Computed properties of Li2BiNbO6 (R3)

Li2BiNbO6 was derived from Li2TaNbO6 (R3; itself made from LiNbO3 by substitution) by replacing Ta by Bi.

The DFT code relaxed the cell in PBE, with the DFT code's soft PAW datasets, plane waves to 420 eV, Gaussian smearing of 0.02 eV. That geometry also served for the hybrid PBEsol0. A copy was also relaxed with the machine-learned potential PET-OMat-S and r2SCAN.

Computing times, on virtual CPUs of a shared Intel Xeon (Granite Rapids) server
Method | k-points | One run
PBE | 6×6×6 | 51 s on 1 CPU
r2SCAN | 6×6×6 | 50 s on 1 CPU
PBEsol0 | 3×3×3 | 58 s on 1 CPU
PET-OMat-S | n/a | under 1 s on 1 CPU
One run is the wall time to compute the 10-atom cell from scratch, at fixed geometry with those k-points, plus any analysis of its bands, orbitals and charges, which differs between methods.

The PBEsol0 k-mesh misses a band edge, which was reached by a step of 0.49 eV along the PBE bands. Spin-orbit coupling is left out of the properties listed below, though the crystal holds Bi.

{"space_group": "R3 (No. 146, hexagonal axes)", "abc_angstrom": [5.281, 5.281, 14.171], "angles": [90, 90, 120], "sites": [["Li", "3a", 0, 0, 0.2744], ["Li", "3a", 0, 0, 0.7844], ["O", "9b", 0.0326, 0.3341, 0.0635], ["O", "9b", 0.6565, 0.0309, 0.234], ["Nb", "3a", 0, 0, 0.9964], ["Bi", "3a", 0, 0, 0.4961]]}

Li has 6 O at 1.99 to 2.41 Å; Nb has 6 O at 1.93 to 2.08 Å; Bi has 6 O at 2.09 to 2.19 Å.

Band gap (eV): PBE gives 1.37, PBEsol0 gives 3.38, r2SCAN gives 1.99
Formation energy (eV/atom): PBE gives −1.862
Volume per atom (Å³): PBE gives 11.41, PET-OMat-S gives 11.57, r2SCAN gives 11.00
Bulk modulus (GPa): PET-OMat-S gives 104
Harmonic-mean electron mass (m_e): PBE gives 0.773

In PBE the gap is indirect; the valence edge is mainly O p; the conduction edge is mainly O p and Bi s.

At 0 K, PET-OMat-S finds no imaginary vibration in a supercell of 80 atoms.